Relaxed structures: Sc3RuC4

In Sc3RuC4, every Sc atom was replaced by Li, Mg or Ga. Each began in the structure of Sc3RuC4, and the atoms and the lattice relaxed within its symmetry.

Li3RuC4 (Immm), held on the lattice of Sc3RuC4, relaxed in PBEsol:
{"group": "Immm", "cell": {"a": 3.283, "b": 4.465, "c": 12.267}, "sites": [["C", "8l", 0, 0.1439, 0.3921], ["Li", "2d", 0, 0.5, 0], ["Li", "4i", 0, 0, 0.1787], ["Ru", "2b", 0, 0.5, 0.5]]}
